Relaxed structures: RhSb

Films of RhSb with (001) faces were cut to different thicknesses. Each has the bulk's composition, and bare surfaces. The in-plane lattice was held at the bulk's, and all atoms relaxed.

RhSb (Pnma), relaxed in r2SCAN:
{"group": "Pnma", "cell": {"a": 5.988, "b": 3.888, "c": 6.398}, "sites": [["Rh", "4c", 0.005, 0.25, 0.8039], ["Sb", "4c", 0.1978, 0.25, 0.4094]]}

RhSb (Pnma), relaxed in PBEsol:
{"group": "Pnma", "cell": {"a": 5.952, "b": 3.884, "c": 6.307}, "sites": [["Rh", "4c", 0.0073, 0.25, 0.8069], ["Sb", "4c", 0.1953, 0.25, 0.4068]]}

The (001) surface of RhSb (Pnma), 6.3 Å film, relaxed in r2SCAN:
8
Lattice="5.9876 0 0 0 3.8886 0 0 0 18.1321" pbc="T T F"
Sb 4.491 0.972 6.442
Rh 3.133 2.916 7.731
Rh 5.848 2.916 7.731
Sb 1.497 0.972 8.167
Sb 4.491 2.916 9.966
Rh 0.139 0.972 10.402
Rh 2.855 0.972 10.402
Sb 1.497 2.916 11.69

The (001) surface of RhSb (Pnma), 6.3 Å film, relaxed in PBEsol:
8
Lattice="5.9519 0 0 0 3.8837 0 0 0 18.1321" pbc="T T F"
Sb 4.464 0.971 6.548
Rh 3.115 2.913 7.861
Rh 5.813 2.913 7.861
Sb 1.488 0.971 8.035
Sb 4.464 2.913 10.097
Rh 0.139 0.971 10.271
Rh 2.837 0.971 10.271
Sb 1.488 2.913 11.584

The (001) surface of RhSb (Pnma), 9.5 Å film, relaxed in r2SCAN:
12
Lattice="5.9876 0 0 0 3.8886 0 0 0 21.2859" pbc="T T F"
Sb 4.157 0.972 6.339
Rh 5.855 2.916 7.347
Rh 3.036 2.916 7.756
Sb 1.277 0.972 8.33
Sb 4.759 2.916 9.659
Rh 2.998 0.972 10.343
Rh 0.004 0.972 10.943
Sb 1.765 2.916 11.627
Sb 4.271 0.972 12.956
Rh 0.042 2.916 13.53
Rh 2.861 2.916 13.939
Sb 1.164 0.972 14.947

The (001) surface of RhSb (Pnma), 9.5 Å film, relaxed in PBEsol:
12
Lattice="5.9519 0 0 0 3.8837 0 0 0 21.2859" pbc="T T F"
Sb 4.127 0.971 6.418
Rh 5.812 2.913 7.369
Rh 3.003 2.913 7.819
Sb 1.254 0.971 8.355
Sb 4.752 2.913 9.692
Rh 3.002 0.971 10.323
Rh 0.026 0.971 10.962
Sb 1.777 2.913 11.593
Sb 4.23 0.971 12.93
Rh 0.027 2.913 13.467
Rh 2.836 2.913 13.917
Sb 1.151 0.971 14.868

The (001) surface of RhSb (Pnma), 12.6 Å film, relaxed in r2SCAN:
16
Lattice="5.9876 0 0 0 3.8886 0 0 0 24.4396" pbc="T T F"
Sb 4.174 0.972 6.326
Rh 5.874 2.916 7.31
Rh 3.055 2.916 7.758
Sb 1.293 0.972 8.289
Sb 4.803 2.916 9.63
Rh 3.017 0.972 10.301
Rh 0.025 0.972 10.955
Sb 1.798 2.916 11.627
Sb 4.19 0.972 12.812
Rh 5.962 2.916 13.484
Rh 2.971 2.916 14.138
Sb 1.185 0.972 14.81
Sb 4.694 2.916 16.151
Rh 2.933 0.972 16.681
Rh 0.114 0.972 17.13
Sb 1.813 2.916 18.114

The (001) surface of RhSb (Pnma), 12.6 Å film, relaxed in PBEsol:
16
Lattice="5.9519 0 0 0 3.8837 0 0 0 24.4396" pbc="T T F"
Sb 4.136 0.971 6.429
Rh 5.823 2.913 7.356
Rh 3.014 2.913 7.841
Sb 1.261 0.971 8.34
Sb 4.785 2.913 9.687
Rh 3.013 0.971 10.307
Rh 0.04 0.971 10.995
Sb 1.803 2.913 11.621
Sb 4.149 0.971 12.819
Rh 5.912 2.913 13.445
Rh 2.939 2.913 14.132
Sb 1.167 0.971 14.753
Sb 4.691 2.913 16.099
Rh 2.938 0.971 16.599
Rh 0.129 0.971 17.083
Sb 1.816 2.913 18.011

The (001) surface of RhSb (Pnma), 15.8 Å film, relaxed in r2SCAN:
20
Lattice="5.9876 0 0 0 3.8886 0 0 0 27.5934" pbc="T T F"
Sb 4.162 0.972 6.297
Rh 5.866 2.916 7.288
Rh 3.05 2.916 7.734
Sb 1.288 0.972 8.256
Sb 4.795 2.916 9.606
Rh 2.999 0.972 10.267
Rh 0.01 0.972 10.952
Sb 1.782 2.916 11.598
Sb 4.161 0.972 12.773
Rh 5.945 2.916 13.467
Rh 2.951 2.916 14.126
Sb 1.167 0.972 14.82
Sb 4.775 2.916 15.996
Rh 3.003 0.972 16.641
Rh 0.005 0.972 17.326
Sb 1.802 2.916 17.987
Sb 4.281 0.972 19.338
Rh 0.056 2.916 19.859
Rh 2.873 2.916 20.305
Sb 1.168 0.972 21.296

The (001) surface of RhSb (Pnma), 15.8 Å film, relaxed in PBEsol:
20
Lattice="5.9519 0 0 0 3.8837 0 0 0 27.5934" pbc="T T F"
Sb 4.127 0.971 6.42
Rh 5.82 2.913 7.356
Rh 3.013 2.913 7.839
Sb 1.258 0.971 8.331
Sb 4.782 2.913 9.685
Rh 3.001 0.971 10.3
Rh 0.031 0.971 11.009
Sb 1.792 2.913 11.614
Sb 4.128 0.971 12.804
Rh 5.902 2.913 13.451
Rh 2.926 2.913 14.142
Sb 1.152 0.971 14.79
Sb 4.768 2.913 15.98
Rh 3.007 0.971 16.584
Rh 0.025 0.971 17.293
Sb 1.806 2.913 17.909
Sb 4.234 0.971 19.262
Rh 0.037 2.913 19.754
Rh 2.844 2.913 20.238
Sb 1.151 0.971 21.173
